Relaxed structures: TiSiGe

Films of TiSiGe with (001) faces were cut to different thicknesses. Each has the bulk's composition, and bare surfaces. Indices refer to the conventional cell of the ordered crystal (P2/c). The in-plane lattice was held at the bulk's, and all atoms relaxed.

TiSiGe (P2/c), relaxed in PBEsol:
{"group": "P2/c", "cell": {"a": 6.007, "b": 4.873, "c": 6.001, "beta": 91.73}, "sites": [["Ge", "4g", 0.1712, 0.3717, 0.4164], ["Si", "4g", 0.3406, 0.1209, 0.0854], ["Ti", "2e", 0, 0.1222, 0.75], ["Ti", "2f", 0.5, 0.3718, 0.75]]}

The (001) surface of TiSiGe (P2/c), 6.0 Å film, relaxed in PBEsol:
12
Lattice="6.0071 0 0 0 4.8728 0 0 0 17.9954" pbc="T T F"
Ge 1.268 4.632 6.412
Si 3.808 3.576 6.733
Ti 0.184 2.422 7.539
Ti 3.104 1.18 7.604
Ge 5.256 4.872 8.341
Si 2.164 3.632 8.542
Si 4.296 2.459 9.453
Ge 1.204 1.219 9.655
Ti 3.356 0.038 10.392
Ti 0.269 3.669 10.456
Si 2.652 2.515 11.263
Ge 5.193 1.459 11.584

The (001) surface of TiSiGe (P2/c), 9.0 Å film, relaxed in PBEsol:
18
Lattice="6.0071 0 0 0 4.8728 0 0 0 20.9946" pbc="T T F"
Ge 1.253 4.682 6.426
Si 3.772 3.638 6.66
Ti 3.164 1.248 7.546
Ti 0.185 2.462 7.509
Ge 5.227 0.01 8.376
Si 2.214 3.656 8.539
Ge 1.268 1.251 9.491
Si 4.242 2.497 9.487
Ti 3.275 0.021 10.497
Ti 0.272 3.685 10.497
Ge 5.283 1.251 11.504
Si 2.309 2.497 11.508
Si 4.337 3.656 12.455
Ge 1.324 0.01 12.619
Ti 3.387 1.248 13.448
Ti 0.359 2.462 13.486
Si 2.779 3.638 14.334
Ge 5.297 4.682 14.568

The (001) surface of TiSiGe (P2/c), 12.0 Å film, relaxed in PBEsol:
24
Lattice="6.0071 0 0 0 4.8728 0 0 0 23.9938" pbc="T T F"
Ge 1.265 4.647 6.421
Si 3.795 3.61 6.655
Ti 3.168 1.218 7.541
Ti 0.174 2.434 7.514
Ge 5.217 4.849 8.379
Si 2.212 3.627 8.528
Ge 1.272 1.221 9.484
Si 4.22 2.467 9.494
Ti 0.263 3.649 10.483
Ti 3.292 4.86 10.496
Ge 5.282 1.241 11.499
Si 2.33 2.453 11.496
Si 4.312 3.638 12.498
Ge 1.36 4.85 12.495
Ti 3.35 1.231 13.498
Ti 0.372 2.442 13.511
Si 2.421 3.624 14.499
Ge 5.37 4.87 14.51
Si 4.429 2.464 15.466
Ge 1.424 1.242 15.615
Ti 3.474 0 16.453
Ti 0.46 3.657 16.479
Si 2.847 2.481 17.338
Ge 5.377 1.444 17.573
